Orthorhombic Co2Pt3CuAl6 from first principles

Co2Pt3CuAl6 was built from Co2Ni3CuAl6 (Pmm2; itself made from NiAl by substitution) by replacing Ni by Pt.

We optimised the atoms and lattice with plane-wave PBEsol in VASP, keeping the symmetry. For comparison we relaxed it with the machine-learned potential PET-OMat-S.

Computing times, on virtual CPUs of a shared server
Method | k-points | One run
PBEsol (VASP) | 12×8×3 | 2 min on 4 CPUs
r2SCAN (VASP) | 12×8×3 | 5.6 min on 6 CPUs
PET-OMat-S | n/a | under 1 s on 1 CPU
One run is the wall time to compute the 12-atom cell from scratch, at fixed geometry with those k-points, plus any analysis of its bands, orbitals and charges, which differs between methods.

The density of states is a broadened average over interpolated bands, and can be 20% or more from the value at the Fermi level itself. The properties listed below are for a state with no moment on Co.

The crystal is orthorhombic (Pmm2). Its primitive cell in extended XYZ format, in Å:
12
Lattice="3.1817 0 0 0 4.0616 0 0 0 12.1825" pbc="T T T"
Al 1.591 2.031 0.113
Al 1.591 0 1.891
Al 1.591 2.031 3.887
Al 1.591 0 6.131
Al 1.591 2.031 8.144
Al 1.591 0 10.297
Co 0 0 0.033
Co 0 2.031 1.989
Pt 0 0 3.947
Pt 0 2.031 6.03
Pt 0 2.031 10.227
Cu 0 0 8.223

At 0 K, PET-OMat-S finds no imaginary vibration in a supercell of 48 atoms.

Formation energy (eV/atom): PBEsol gives −0.720, PET-OMat-S gives −0.705
Volume per atom (Å³): PBEsol gives 13.12, PET-OMat-S gives 13.54
Bulk modulus (GPa): PET-OMat-S gives 166
Density of states within 0.4 eV of E_F (states/eV per atom): PBEsol gives 0.36

It has no band gap in PBEsol, and the states at the Fermi level are mainly Co d and Pt d. The force field EAM has no result, as it relaxes the crystal to another structure.